Relaxed structures: TiNb3Ga2

Films of TiNb3Ga2 were cut with (010) or (100) faces. Each has the bulk's composition, and bare surfaces. Indices refer to the conventional cell of the ordered crystal (Cmmm). The in-plane lattice was held at the bulk's, and all atoms relaxed.

The (010) surface of TiNb3Ga2 (Cmmm), 13.0 Å film, relaxed in PBEsol:
12
Lattice="4.2121 0 0 0 3.5608 0 0 0 23.8856" pbc="T T F"
Ga 0 0 6.611
Nb 2.106 1.78 6.602
Nb 2.106 0 8.697
Ti 0 1.78 8.665
Ga 0 0 10.794
Nb 2.106 1.78 10.903
Nb 2.106 0 12.982
Ga 0 1.78 13.092
Ti 0 0 15.221
Nb 2.106 1.78 15.188
Nb 2.106 0 17.284
Ga 0 1.78 17.275

The (100) surface of TiNb3Ga2 (Cmmm), 10.7 Å film, relaxed in PBEsol:
36
Lattice="12.995 0 0 0 4.2121 0 0 0 21.9013" pbc="T T F"
Ga 2.197 0 6.437
Ga 10.798 0 6.437
Ti 6.497 0 6.488
Nb 0 2.106 6.644
Nb 4.119 2.106 6.584
Nb 8.876 2.106 6.584
Ga 4.427 0 8.246
Ga 8.568 0 8.246
Nb 6.497 2.106 8.236
Ti 0 0 8.273
Nb 2.163 2.106 8.325
Nb 10.832 2.106 8.325
Ti 6.497 0 10.027
Nb 4.312 2.106 10.041
Nb 8.683 2.106 10.041
Ga 2.104 0 10.085
Ga 10.891 0 10.085
Nb 0 2.106 10.083
Ga 4.393 0 11.816
Ga 8.602 0 11.816
Nb 6.497 2.106 11.818
Ti 0 0 11.874
Nb 2.186 2.106 11.86
Nb 10.809 2.106 11.86
Ti 6.497 0 13.628
Nb 4.335 2.106 13.577
Nb 8.66 2.106 13.577
Ga 2.07 0 13.656
Ga 10.925 0 13.656
Nb 0 2.106 13.665
Nb 2.378 2.106 15.318
Nb 6.497 2.106 15.257
Nb 10.617 2.106 15.318
Ti 0 0 15.414
Ga 4.301 0 15.464
Ga 8.694 0 15.464
